Crystal record: PdMn8 (I4/mmm)

PdMn8 was built from PdNi8 (I4/mmm) by replacing Ni by Mn.

Method
The geometry is from r2SCAN (500 eV cutoff) under symmetry constraints. Values from the hybrid HSE06, PBEsol and the machine-learned potential PET-OMat-S follow a separate relaxation.

Computing times, on virtual CPUs of a shared AMD EPYC server
Method | k-points | One run
r2SCAN | 9×9×9 | 52 s on 1 CPU
PBEsol | 9×9×9 | 32 s on 1 CPU
r2SCAN+rVV10 | 9×9×9 | 41 s on 1 CPU
HISS | 9×9×9 | 48 s on 12 CPUs
HSE06 | 9×9×9 | 41 s on 12 CPUs
PET-OMat-S | n/a | under 1 s on 1 CPU
PBEsol+DMFT (w2dynamics) | 10×10×10 | not given
One run is the wall time to compute the 9-atom cell from scratch, at fixed geometry with those k-points, plus any analysis of its bands, orbitals and charges, which differs between methods. DMFT's k-points and times are for primitive cells, which can have fewer atoms, and one run covers its bands and all the iterations of its loop.

The properties listed below are for a state with no moment on Mn. The formation energy's elemental references include antiferromagnetic fcc Mn. HSE06 tends to make a metal's bands too wide and its moments too large, so a GGA is often nearer to measurement. The density of states is a broadened average over interpolated bands, and can be 20% or more from the value at the Fermi level itself. A review of the runs doubts the formation energy and density of states from r2SCAN and r2SCAN+rVV10, as a missing or small moment may come from starting with too little spin, or none.

Structure
data_PdMn8
_symmetry_space_group_name_H-M 'I4/mmm'
_symmetry_Int_Tables_number 139
_cell_length_a 7.504
_cell_length_b 7.504
_cell_length_c 3.51
_cell_angle_alpha 90
_cell_angle_beta 90
_cell_angle_gamma 90
loop_
_atom_site_label
_atom_site_fract_x
_atom_site_fract_y
_atom_site_fract_z
Mn1 0.3209 0.3209 0
Mn2 0 0.3414 0
Pd1 0 0 0

Stability
At 0 K, r2SCAN finds no imaginary vibration at the zone centre. In r2SCAN it is unstable against its elements.

Properties
Formation energy (eV/atom): r2SCAN gives 0.535, PBEsol gives 0.059, PET-OMat-S gives 0.054
Volume per atom (Å³): r2SCAN gives 10.98, HSE06 gives 10.81, PBEsol gives 10.86, PET-OMat-S gives 11.98
Bulk modulus (GPa): PBEsol gives 285, PET-OMat-S gives 50
Density of states at E_F (states/eV per atom): r2SCAN gives 1.17, HSE06 gives 0.75, PBEsol gives 1.27
Shear modulus (GPa): PBEsol gives 140, PET-OMat-S gives 72
Debye temperature from elasticity (K): PBEsol gives 583, PET-OMat-S gives 414

It has no band gap in r2SCAN, and the states at the Fermi level are mainly Mn d. It has none in HISS or HSE06 either. Dynamical mean-field theory (PBEsol+DMFT in w2dynamics; U = 6 eV and J = 0.76 eV on Mn d; U = 5.1 eV and J = 0.7 eV on Pd d) describes the paramagnet at 600 K. Such results depend on U and J. The paramagnet is a Fermi liquid. It has a mass enhancement of 1.8 and no large unscreened d moment.